Relaxed structures: Ba3ZrTi2O9

Shear strain was applied to Ba3ZrTi2O9 between [110] and [001]. The strain is the decrease of the right angle between them, in hundredths of a radian. Only the atoms relaxed in the strained cells.

Ba3ZrTi2O9 (P4/mmm), unstable to distortion according to a learned potential, relaxed in r2SCAN (VASP):
{"group": "P4/mmm", "cell": {"a": 4.084, "c": 12.154}, "sites": [["Ba", "1c", 0.5, 0.5, 0], ["Ba", "2h", 0.5, 0.5, 0.3237], ["O", "1a", 0, 0, 0], ["O", "2e", 0, 0.5, 0.5], ["O", "2g", 0, 0, 0.3229], ["O", "4i", 0, 0.5, 0.1629], ["Ti", "2g", 0, 0, 0.1627], ["Zr", "1b", 0, 0, 0.5]]}

Ba3ZrTi2O9 (P4/mmm), +1.5% shear strain between [110] and [001], relaxed in r2SCAN (VASP):
{"group": "C2/m", "cell": {"a": 5.776, "b": 5.776, "c": 12.154, "beta": 90.86}, "sites": [["Ba", "2b", 0, 0.5, 0], ["Ba", "4i", 0.0005, 0.5, 0.3237], ["O", "2a", 0, 0, 0], ["O", "4f", 0.25, 0.25, 0.5], ["O", "4i", 0.0011, 0, 0.3229], ["O", "8j", 0.2497, 0.2501, 0.8371], ["Ti", "4i", 0.0006, 0, 0.1627], ["Zr", "2c", 0, 0, 0.5]]}

Ba3ZrTi2O9 (P4/mmm), +1.5% shear strain between [110] and [001], relaxed in PBEsol (VASP):
{"group": "C2/m", "cell": {"a": 5.741, "b": 5.741, "c": 12.08, "beta": 90.86}, "sites": [["Ba", "2b", 0, 0.5, 0], ["Ba", "4i", 0.0004, 0.5, 0.3236], ["O", "2a", 0, 0, 0], ["O", "4f", 0.25, 0.25, 0.5], ["O", "4i", 0.0011, 0, 0.3231], ["O", "8j", 0.2497, 0.25, 0.8372], ["Ti", "4i", 0.0003, 0, 0.1627], ["Zr", "2c", 0, 0, 0.5]]}

Ba3ZrTi2O9 (P4/mmm), +3% shear strain between [110] and [001], relaxed in r2SCAN (VASP):
{"group": "C2/m", "cell": {"a": 5.777, "b": 5.776, "c": 12.155, "beta": 91.72}, "sites": [["Ba", "2b", 0, 0.5, 0], ["Ba", "4i", 0.001, 0.5, 0.3237], ["O", "2a", 0, 0, 0], ["O", "4f", 0.25, 0.25, 0.5], ["O", "4i", 0.0022, 0, 0.3229], ["O", "8j", 0.2495, 0.2502, 0.8371], ["Ti", "4i", 0.0013, 0, 0.1627], ["Zr", "2c", 0, 0, 0.5]]}

Ba3ZrTi2O9 (P4/mmm), +3% shear strain between [110] and [001], relaxed in PBEsol (VASP):
{"group": "C2/m", "cell": {"a": 5.742, "b": 5.741, "c": 12.081, "beta": 91.72}, "sites": [["Ba", "2b", 0, 0.5, 0], ["Ba", "4i", 0.0009, 0.5, 0.3235], ["O", "2a", 0, 0, 0], ["O", "4f", 0.25, 0.25, 0.5], ["O", "4i", 0.0023, 0, 0.3231], ["O", "8j", 0.2494, 0.2501, 0.8372], ["Ti", "4i", 0.0007, 0, 0.1627], ["Zr", "2c", 0, 0, 0.5]]}

Ba3ZrTi2O9 (P4/mmm), +4.5% shear strain between [110] and [001], relaxed in r2SCAN (VASP):
{"group": "C2/m", "cell": {"a": 5.777, "b": 5.776, "c": 12.157, "beta": 92.58}, "sites": [["Ba", "2b", 0, 0.5, 0], ["Ba", "4i", 0.0016, 0.5, 0.3237], ["O", "2a", 0, 0, 0], ["O", "4f", 0.25, 0.25, 0.5], ["O", "4i", 0.0034, 0, 0.3229], ["O", "8j", 0.2492, 0.2503, 0.8371], ["Ti", "4i", 0.0021, 0, 0.1627], ["Zr", "2c", 0, 0, 0.5]]}

Ba3ZrTi2O9 (P4/mmm), +4.5% shear strain between [110] and [001], relaxed in PBEsol (VASP):
{"group": "C2/m", "cell": {"a": 5.742, "b": 5.741, "c": 12.082, "beta": 92.58}, "sites": [["Ba", "2b", 0, 0.5, 0], ["Ba", "4i", 0.0014, 0.5, 0.3235], ["O", "2a", 0, 0, 0], ["O", "4f", 0.25, 0.25, 0.5], ["O", "4i", 0.0035, 0, 0.3231], ["O", "8j", 0.2492, 0.2501, 0.8372], ["Ti", "4i", 0.0011, 0, 0.1627], ["Zr", "2c", 0, 0, 0.5]]}
